Relaxed structures: Cu2ZnSnSe4

In Cu2ZnSnSe4, one Cu atom in 8 was replaced by Mn, Pd or Au. All runs used one cell of 32 atoms, in which the atoms and the lattice relaxed.

Mn substituting for Cu in Cu2ZnSnSe4 (I-42m), 1 in 8, spin-polarized, relaxed in r2SCAN:
{"group": "I-4", "cell": {"a": 8.118, "c": 22.893}, "sites": [["Cu", "2b", 0, 0, 0.5], ["Cu", "2c", 0, 0.5, 0.25], ["Cu", "2d", 0, 0.5, 0.75], ["Cu", "4e", 0, 0, 0.2497], ["Cu", "4f", 0, 0.5, 0.0029], ["Mn", "2a", 0, 0, 0], ["Se", "8g", 0.0112, 0.2595, 0.9396], ["Se", "8g", 0.0119, 0.7504, 0.6934], ["Se", "8g", 0.0122, 0.2484, 0.4423], ["Se", "8g", 0.0125, 0.7498, 0.1929], ["Sn", "8g", 0.2446, 0.7504, 0.3731], ["Zn", "8g", 0.245, 0.2494, 0.3734]]}

Mn substituting for Cu in Cu2ZnSnSe4 (I-42m), 1 in 8, spin-polarized, relaxed in r2SCAN+rVV10:
{"group": "I-4", "cell": {"a": 8.079, "c": 22.767}, "sites": [["Cu", "2b", 0, 0, 0.5], ["Cu", "2c", 0, 0.5, 0.25], ["Cu", "2d", 0, 0.5, 0.75], ["Cu", "4e", 0, 0, 0.2497], ["Cu", "4f", 0, 0.5, 0.003], ["Mn", "2a", 0, 0, 0], ["Se", "8g", 0.0114, 0.2597, 0.9397], ["Se", "8g", 0.0124, 0.7504, 0.6935], ["Se", "8g", 0.0125, 0.2483, 0.4424], ["Se", "8g", 0.0129, 0.7498, 0.193], ["Sn", "8g", 0.2445, 0.7505, 0.373], ["Zn", "8g", 0.2451, 0.2494, 0.3734]]}

Pd substituting for Cu in Cu2ZnSnSe4 (I-42m), 1 in 8, relaxed in r2SCAN:
{"group": "I-4", "cell": {"a": 8.037, "c": 23.072}, "sites": [["Cu", "2b", 0, 0, 0.5], ["Cu", "2c", 0, 0.5, 0.25], ["Cu", "2d", 0, 0.5, 0.75], ["Cu", "4e", 0, 0, 0.2475], ["Cu", "4f", 0, 0.5, 0.5006], ["Pd", "2a", 0, 0, 0], ["Se", "8g", 0.0076, 0.2496, 0.4419], ["Se", "8g", 0.0082, 0.7484, 0.1913], ["Se", "8g", 0.0107, 0.753, 0.694], ["Se", "8g", 0.0107, 0.2567, 0.9397], ["Sn", "8g", 0.246, 0.2499, 0.6261], ["Zn", "8g", 0.2468, 0.2482, 0.374]]}

Pd substituting for Cu in Cu2ZnSnSe4 (I-42m), 1 in 8, relaxed in PBEsol:
{"group": "I-4", "cell": {"a": 8.001, "c": 22.826}, "sites": [["Cu", "2b", 0, 0, 0.5], ["Cu", "2c", 0, 0.5, 0.25], ["Cu", "2d", 0, 0.5, 0.75], ["Cu", "4e", 0, 0, 0.2476], ["Cu", "4f", 0, 0.5, 0], ["Pd", "2a", 0, 0, 0], ["Se", "8g", 0.0094, 0.2494, 0.443], ["Se", "8g", 0.0103, 0.7485, 0.1923], ["Se", "8g", 0.0129, 0.7527, 0.6949], ["Se", "8g", 0.013, 0.2564, 0.941], ["Sn", "8g", 0.2461, 0.2502, 0.6261], ["Zn", "8g", 0.2464, 0.2484, 0.3741]]}

Pd substituting for Cu in Cu2ZnSnSe4 (I-42m), 1 in 8, relaxed in r2SCAN+rVV10:
{"group": "I-4", "cell": {"a": 7.997, "c": 22.958}, "sites": [["Cu", "2b", 0, 0, 0.5], ["Cu", "2c", 0, 0.5, 0.25], ["Cu", "2d", 0, 0.5, 0.75], ["Cu", "4e", 0, 0, 0.2473], ["Cu", "4f", 0, 0.5, 0.5003], ["Pd", "2a", 0, 0, 0], ["Se", "8g", 0.008, 0.2495, 0.4421], ["Se", "8g", 0.0085, 0.7483, 0.1914], ["Se", "8g", 0.0111, 0.7531, 0.6941], ["Se", "8g", 0.0114, 0.2571, 0.9399], ["Sn", "8g", 0.2458, 0.2501, 0.626], ["Zn", "8g", 0.2466, 0.2481, 0.374]]}

Au substituting for Cu in Cu2ZnSnSe4 (I-42m), 1 in 8, relaxed in r2SCAN:
{"group": "I-4", "cell": {"a": 8.087, "c": 22.957}, "sites": [["Au", "2a", 0, 0, 0], ["Cu", "2b", 0, 0, 0.5], ["Cu", "2c", 0, 0.5, 0.25], ["Cu", "2d", 0, 0.5, 0.75], ["Cu", "4e", 0, 0, 0.2478], ["Cu", "4f", 0, 0.5, 0.0027], ["Se", "8g", 0.008, 0.7527, 0.694], ["Se", "8g", 0.0082, 0.2487, 0.4416], ["Se", "8g", 0.0085, 0.7486, 0.1918], ["Se", "8g", 0.0104, 0.2652, 0.9379], ["Sn", "8g", 0.2479, 0.2488, 0.6261], ["Zn", "8g", 0.2462, 0.2476, 0.3732]]}

Au substituting for Cu in Cu2ZnSnSe4 (I-42m), 1 in 8, relaxed in PBEsol:
{"group": "I-4", "cell": {"a": 8.05, "c": 22.711}, "sites": [["Au", "2a", 0, 0, 0], ["Cu", "2b", 0, 0, 0.5], ["Cu", "2c", 0, 0.5, 0.25], ["Cu", "2d", 0, 0.5, 0.75], ["Cu", "4e", 0, 0, 0.2479], ["Cu", "4f", 0, 0.5, 0.0031], ["Se", "8g", 0.0091, 0.7525, 0.695], ["Se", "8g", 0.0096, 0.2483, 0.4425], ["Se", "8g", 0.0104, 0.7486, 0.1927], ["Se", "8g", 0.0124, 0.2655, 0.939], ["Sn", "8g", 0.2483, 0.2493, 0.6261], ["Zn", "8g", 0.2459, 0.2472, 0.3732]]}

Au substituting for Cu in Cu2ZnSnSe4 (I-42m), 1 in 8, relaxed in r2SCAN+rVV10:
{"group": "I-4", "cell": {"a": 8.048, "c": 22.833}, "sites": [["Au", "2a", 0, 0, 0], ["Cu", "2b", 0, 0, 0.5], ["Cu", "2c", 0, 0.5, 0.25], ["Cu", "2d", 0, 0.5, 0.75], ["Cu", "4e", 0, 0, 0.2477], ["Cu", "4f", 0, 0.5, 0.0029], ["Se", "8g", 0.0083, 0.7528, 0.6942], ["Se", "8g", 0.0086, 0.2485, 0.4418], ["Se", "8g", 0.0089, 0.7485, 0.1918], ["Se", "8g", 0.0111, 0.2656, 0.938], ["Sn", "8g", 0.2479, 0.249, 0.6261], ["Zn", "8g", 0.2459, 0.2474, 0.3732]]}
